Relaxed structures: SrCu2O3

In SrCu2O3, one Sr atom in 6 was replaced by Mo, Cd or Ce. All runs used one cell of 36 atoms, in which the atoms and the lattice relaxed.

SrCu2O3 (Cmmm), relaxed in PBEsol (our DFT code):
{"group": "Cmmm", "cell": {"a": 3.917, "b": 11.415, "c": 3.491}, "sites": [["Cu", "4j", 0, 0.3351, 0.5], ["O", "2c", 0, 0.5, 0.5], ["O", "4j", 0, 0.1704, 0.5], ["Sr", "2a", 0, 0, 0]]}

SrCu2O3 (started in Cmmm), relaxed in BLYP (SIESTA):
{"group": "C2/m", "cell": {"a": 4.062, "b": 11.723, "c": 3.654, "beta": 90.08}, "sites": [["Cu", "4h", 0, 0.3346, 0.5], ["O", "2d", 0, 0.5, 0.5], ["O", "4h", 0, 0.1695, 0.5], ["Sr", "2a", 0, 0, 0]]}

Mo substituting for Sr in SrCu2O3 (Cmmm), 1 in 6, spin-polarized, relaxed in PBEsol (our DFT code):
{"group": "C2/m", "cell": {"a": 11.811, "b": 11.285, "c": 7.809, "beta": 120.49}, "sites": [["Cu", "8j", 0.0797, 0.3304, 0.2377], ["Cu", "8j", 0.0914, 0.1661, 0.7734], ["Cu", "8j", 0.2425, 0.1667, 0.2235], ["Mo", "2a", 0, 0, 0], ["O", "4i", 0.0803, 0, 0.7977], ["O", "4i", 0.0883, 0.5, 0.264], ["O", "4i", 0.2154, 0, 0.1989], ["O", "8j", 0.0677, 0.1532, 0.2014], ["O", "8j", 0.0828, 0.3329, 0.7552], ["O", "8j", 0.2481, 0.1672, 0.7403], ["Sr", "2d", 0, 0.5, 0.5], ["Sr", "4i", 0.1644, 0.5, 0.0053], ["Sr", "4i", 0.1655, 0, 0.4858]]}

Cd substituting for Sr in SrCu2O3 (Cmmm), 1 in 6, relaxed in PBEsol (our DFT code):
{"group": "C2/m", "cell": {"a": 11.714, "b": 11.412, "c": 7.908, "beta": 119.72}, "sites": [["Cd", "2a", 0, 0, 0], ["Cu", "8j", 0.0816, 0.335, 0.2452], ["Cu", "8j", 0.0858, 0.165, 0.7581], ["Cu", "8j", 0.2457, 0.165, 0.2401], ["O", "4i", 0.0825, 0, 0.7567], ["O", "4i", 0.0854, 0.5, 0.2562], ["O", "4i", 0.2405, 0, 0.2361], ["O", "8j", 0.079, 0.1696, 0.2384], ["O", "8j", 0.0851, 0.3301, 0.7532], ["O", "8j", 0.2495, 0.1702, 0.7491], ["Sr", "2d", 0, 0.5, 0.5], ["Sr", "4i", 0.1635, 0, 0.4908], ["Sr", "4i", 0.1682, 0.5, 0.0026]]}

Cd substituting for Sr in SrCu2O3 (Cmmm), 1 in 6, relaxed in r2SCAN (our DFT code):
{"group": "C2/m", "cell": {"a": 11.758, "b": 11.455, "c": 7.947, "beta": 119.71}, "sites": [["Cd", "2a", 0, 0, 0], ["Cu", "8j", 0.0819, 0.3346, 0.2464], ["Cu", "8j", 0.0856, 0.1651, 0.7577], ["Cu", "8j", 0.2455, 0.1651, 0.2401], ["O", "4i", 0.0827, 0, 0.757], ["O", "4i", 0.0853, 0.5, 0.2559], ["O", "4i", 0.2399, 0, 0.2347], ["O", "8j", 0.0786, 0.1694, 0.2375], ["O", "8j", 0.0852, 0.33, 0.7531], ["O", "8j", 0.2495, 0.1705, 0.7488], ["Sr", "2d", 0, 0.5, 0.5], ["Sr", "4i", 0.1637, 0, 0.4916], ["Sr", "4i", 0.168, 0.5, 0.0027]]}

Cd substituting for Sr in SrCu2O3 (Cmmm), 1 in 6, relaxed in BLYP (SIESTA):
{"group": "C2/m", "cell": {"a": 12.269, "b": 11.538, "c": 8.493, "beta": 120.13}, "sites": [["Cd", "2a", 0, 0, 0], ["Cu", "8j", 0.0804, 0.3337, 0.2505], ["Cu", "8j", 0.0877, 0.1655, 0.7532], ["Cu", "8j", 0.2392, 0.1629, 0.2321], ["O", "4i", 0.0863, 0, 0.7219], ["O", "4i", 0.0926, 0.5, 0.2773], ["O", "4i", 0.2183, 0, 0.1789], ["O", "8j", 0.0749, 0.1653, 0.24], ["O", "8j", 0.0882, 0.3339, 0.7545], ["O", "8j", 0.2474, 0.328, 0.2524], ["Sr", "2d", 0, 0.5, 0.5], ["Sr", "4i", 0.1602, 0, 0.4905], ["Sr", "4i", 0.1702, 0.5, 0.0107]]}

Ce substituting for Sr in SrCu2O3 (Cmmm), 1 in 6, relaxed in PBEsol (our DFT code):
{"group": "C2/m", "cell": {"a": 11.852, "b": 11.383, "c": 7.904, "beta": 119.89}, "sites": [["Ce", "2a", 0, 0, 0], ["Cu", "8j", 0.0818, 0.3329, 0.2462], ["Cu", "8j", 0.089, 0.1667, 0.7639], ["Cu", "8j", 0.246, 0.1664, 0.2354], ["O", "4i", 0.082, 0, 0.7702], ["O", "4i", 0.087, 0.5, 0.2595], ["O", "4i", 0.2323, 0, 0.2248], ["O", "8j", 0.0748, 0.1634, 0.2252], ["O", "8j", 0.0832, 0.3326, 0.7524], ["O", "8j", 0.25, 0.168, 0.7463], ["Sr", "2d", 0, 0.5, 0.5], ["Sr", "4i", 0.1632, 0.5, 0.0005], ["Sr", "4i", 0.1677, 0, 0.5023]]}

Ce substituting for Sr in SrCu2O3 (Cmmm), 1 in 6, relaxed in r2SCAN (our DFT code):
{"group": "C2/m", "cell": {"a": 11.899, "b": 11.439, "c": 7.949, "beta": 119.86}, "sites": [["Ce", "2a", 0, 0, 0], ["Cu", "8j", 0.0821, 0.3328, 0.2473], ["Cu", "8j", 0.0883, 0.1668, 0.7617], ["Cu", "8j", 0.2465, 0.1665, 0.2372], ["O", "4i", 0.0829, 0, 0.7697], ["O", "4i", 0.0869, 0.5, 0.2594], ["O", "4i", 0.233, 0, 0.2241], ["O", "8j", 0.0749, 0.1635, 0.2253], ["O", "8j", 0.0831, 0.3322, 0.752], ["O", "8j", 0.2499, 0.1683, 0.7458], ["Sr", "2d", 0, 0.5, 0.5], ["Sr", "4i", 0.1631, 0.5, 0.0006], ["Sr", "4i", 0.1677, 0, 0.5025]]}
